Relaxed structures: Ba2ZrGeO6

The Ge and Zr atoms of Ba2ZrGeO6 were arranged in different patterns on the sites that they share. All patterns used one cell of 20 atoms with 4 of these sites, and the atoms and the lattice relaxed.

Ba2ZrGeO6 (I4/mmm), relaxed in HSE06 (VASP):
{"group": "I4/mmm", "cell": {"a": 5.703, "c": 8.066}, "sites": [["Ba", "4d", 0, 0.5, 0.25], ["Ge", "2b", 0, 0, 0.5], ["O", "4e", 0, 0, 0.2604], ["O", "8h", 0.2396, 0.2396, 0.5], ["Zr", "2a", 0, 0, 0]]}

Ba2ZrGeO6 (started in I4/mmm), relaxed in PBEsol (Quantum ESPRESSO):
{"group": "Fm-3m", "cell": {"a": 8.068}, "sites": [["Ba", "8c", 0.25, 0.25, 0.25], ["Ge", "4b", 0, 0, 0.5], ["O", "24e", 0, 0, 0.2598], ["Zr", "4a", 0, 0, 0]]}

Ba2ZrGeO6 (I4/mmm), relaxed in r2SCAN (VASP):
{"group": "I4/mmm", "cell": {"a": 5.722, "c": 8.091}, "sites": [["Ba", "4d", 0, 0.5, 0.25], ["Ge", "2b", 0, 0, 0.5], ["O", "4e", 0, 0, 0.2606], ["O", "8h", 0.2395, 0.2395, 0.5], ["Zr", "2a", 0, 0, 0]]}

Ba2ZrGeO6 (I4/mmm), relaxed in N12 (VASP):
{"group": "I4/mmm", "cell": {"a": 5.68, "c": 8.026}, "sites": [["Ba", "4d", 0, 0.5, 0.25], ["Ge", "2b", 0, 0, 0.5], ["O", "4e", 0, 0, 0.2598], ["O", "8h", 0.2397, 0.2397, 0.5], ["Zr", "2a", 0, 0, 0]]}

Ba2ZrGeO6 (P4/mmm), P4/mmm order with 67% unlike pairs, relaxed in HSE06 (VASP):
{"group": "P4/mmm", "cell": {"a": 5.654, "c": 4.136}, "sites": [["Ba", "2e", 0, 0.5, 0.5], ["Ge", "1a", 0, 0, 0], ["O", "1b", 0, 0, 0.5], ["O", "1d", 0.5, 0.5, 0.5], ["O", "4j", 0.2379, 0.2379, 0], ["Zr", "1c", 0.5, 0.5, 0]]}

Ba2ZrGeO6 (P4/mmm), P4/mmm order with 67% unlike pairs, relaxed in PBEsol (Quantum ESPRESSO):
{"group": "P4/mmm", "cell": {"a": 5.659, "c": 4.132}, "sites": [["Ba", "2e", 0, 0.5, 0.5], ["Ge", "1a", 0, 0, 0], ["O", "1b", 0, 0, 0.5], ["O", "1d", 0.5, 0.5, 0.5], ["O", "4j", 0.2387, 0.2387, 0], ["Zr", "1c", 0.5, 0.5, 0]]}

Ba2ZrGeO6 (P4/mmm), P4/mmm order with 67% unlike pairs, relaxed in r2SCAN (VASP):
{"group": "P4/mmm", "cell": {"a": 5.675, "c": 4.146}, "sites": [["Ba", "2e", 0, 0.5, 0.5], ["Ge", "1a", 0, 0, 0], ["O", "1b", 0, 0, 0.5], ["O", "1d", 0.5, 0.5, 0.5], ["O", "4j", 0.2379, 0.2379, 0], ["Zr", "1c", 0.5, 0.5, 0]]}

Ba2ZrGeO6 (P4/mmm), P4/mmm order with 67% unlike pairs, relaxed in N12 (VASP):
{"group": "P4/mmm", "cell": {"a": 5.632, "c": 4.116}, "sites": [["Ba", "2e", 0, 0.5, 0.5], ["Ge", "1a", 0, 0, 0], ["O", "1b", 0, 0, 0.5], ["O", "1d", 0.5, 0.5, 0.5], ["O", "4j", 0.2383, 0.2383, 0], ["Zr", "1c", 0.5, 0.5, 0]]}

Ba2ZrGeO6 (P4/mmm), P4/mmm order with 33% unlike pairs, relaxed in HSE06 (VASP):
{"group": "P4/mmm", "cell": {"a": 4.106, "c": 7.939}, "sites": [["Ba", "2g", 0, 0, 0.2649], ["Ge", "1d", 0.5, 0.5, 0.5], ["O", "2e", 0, 0.5, 0.5], ["O", "2f", 0, 0.5, 0], ["O", "2h", 0.5, 0.5, 0.2688], ["Zr", "1c", 0.5, 0.5, 0]]}

Ba2ZrGeO6 (P4/mmm), P4/mmm order with 33% unlike pairs, relaxed in PBEsol (Quantum ESPRESSO):
{"group": "P4/mmm", "cell": {"a": 4.106, "c": 7.941}, "sites": [["Ba", "2g", 0, 0, 0.2633], ["Ge", "1d", 0.5, 0.5, 0.5], ["O", "2e", 0, 0.5, 0.5], ["O", "2f", 0, 0.5, 0], ["O", "2h", 0.5, 0.5, 0.2671], ["Zr", "1c", 0.5, 0.5, 0]]}

Ba2ZrGeO6 (P4/mmm), P4/mmm order with 33% unlike pairs, relaxed in r2SCAN (VASP):
{"group": "P4/mmm", "cell": {"a": 4.118, "c": 7.97}, "sites": [["Ba", "2g", 0, 0, 0.2642], ["Ge", "1d", 0.5, 0.5, 0.5], ["O", "2e", 0, 0.5, 0.5], ["O", "2f", 0, 0.5, 0], ["O", "2h", 0.5, 0.5, 0.2684], ["Zr", "1c", 0.5, 0.5, 0]]}

Ba2ZrGeO6 (P4/mmm), P4/mmm order with 33% unlike pairs, relaxed in N12 (VASP):
{"group": "P4/mmm", "cell": {"a": 4.089, "c": 7.902}, "sites": [["Ba", "2g", 0, 0, 0.2642], ["Ge", "1d", 0.5, 0.5, 0.5], ["O", "2e", 0, 0.5, 0.5], ["O", "2f", 0, 0.5, 0], ["O", "2h", 0.5, 0.5, 0.2678], ["Zr", "1c", 0.5, 0.5, 0]]}
